Relaxed structures: EuAgTeF

A uniaxial stress strained EuAgTeF along [110]. Positive strain is tensile. The atoms and the rest of the lattice relaxed, so that the only stress is the imposed one.

EuAgTeF (P4/nmm), spin-polarized, relaxed in r2SCAN (VASP):
{"group": "P4/nmm", "origin": 2, "cell": {"a": 4.282, "c": 9.664}, "sites": [["Ag", "2a", 0.25, 0.75, 0], ["Eu", "2c", 0.25, 0.25, 0.6389], ["F", "2b", 0.25, 0.75, 0.5], ["Te", "2c", 0.25, 0.25, 0.2027]]}

EuAgTeF (P4/nmm), spin-polarized, relaxed in mBEEF (VASP):
{"group": "P4/nmm", "origin": 2, "cell": {"a": 4.307, "c": 9.708}, "sites": [["Ag", "2a", 0.25, 0.75, 0], ["Eu", "2c", 0.25, 0.25, 0.6411], ["F", "2b", 0.25, 0.75, 0.5], ["Te", "2c", 0.25, 0.25, 0.1956]]}

EuAgTeF (P4/nmm), -3% uniaxial strain along [110], spin-polarized, relaxed in PBEsol (VASP):
{"group": "Cmme", "cell": {"a": 5.784, "b": 5.992, "c": 9.638}, "sites": [["Ag", "4a", 0.25, 0, 0], ["Eu", "4g", 0, 0.25, 0.6431], ["F", "4b", 0.25, 0, 0.5], ["Te", "4g", 0, 0.25, 0.2037]]}

EuAgTeF (P4/nmm), -1.5% uniaxial strain along [110], spin-polarized, relaxed in PBEsol (VASP):
{"group": "Cmme", "cell": {"a": 5.873, "b": 5.977, "c": 9.548}, "sites": [["Ag", "4a", 0.25, 0, 0], ["Eu", "4g", 0, 0.25, 0.6433], ["F", "4b", 0.25, 0, 0.5], ["Te", "4g", 0, 0.25, 0.204]]}

EuAgTeF (P4/nmm), +1.5% uniaxial strain along [110], spin-polarized, relaxed in PBEsol (VASP):
{"group": "Cmme", "cell": {"a": 5.949, "b": 6.052, "c": 9.384}, "sites": [["Ag", "4a", 0.25, 0, 0], ["Eu", "4g", 0, 0.25, 0.3571], ["F", "4b", 0.25, 0, 0.5], ["Te", "4g", 0, 0.25, 0.7958]]}

EuAgTeF (P4/nmm), +3% uniaxial strain along [110], spin-polarized, relaxed in PBEsol (VASP):
{"group": "Cmme", "cell": {"a": 5.939, "b": 6.141, "c": 9.293}, "sites": [["Ag", "4a", 0.25, 0, 0], ["Eu", "4g", 0, 0.25, 0.3574], ["F", "4b", 0.25, 0, 0.5], ["Te", "4g", 0, 0.25, 0.7958]]}

EuAgTeF (P4/nmm), +3% uniaxial strain along [110], spin-polarized, relaxed in r2SCAN (VASP):
{"group": "Cmme", "cell": {"a": 6.015, "b": 6.238, "c": 9.524}, "sites": [["Ag", "4a", 0.25, 0, 0], ["Eu", "4g", 0, 0.25, 0.362], ["F", "4b", 0.25, 0, 0.5], ["Te", "4g", 0, 0.25, 0.7974]]}

EuAgTeF (P4/nmm), +3% uniaxial strain along [110], spin-polarized, relaxed in mBEEF (VASP):
{"group": "Cmme", "cell": {"a": 6.037, "b": 6.275, "c": 9.59}, "sites": [["Ag", "4a", 0.25, 0, 0], ["Eu", "4g", 0, 0.25, 0.3598], ["F", "4b", 0.25, 0, 0.5], ["Te", "4g", 0, 0.25, 0.8047]]}

EuAgTeF (P4/nmm), +3% uniaxial strain along [110], other dimensions held, spin-polarized, relaxed in PBEsol (VASP):
{"group": "Cmme", "cell": {"a": 5.962, "b": 6.141, "c": 9.464}, "sites": [["Ag", "4a", 0.25, 0, 0], ["Eu", "4g", 0, 0.25, 0.3586], ["F", "4b", 0.25, 0, 0.5], ["Te", "4g", 0, 0.25, 0.7976]]}
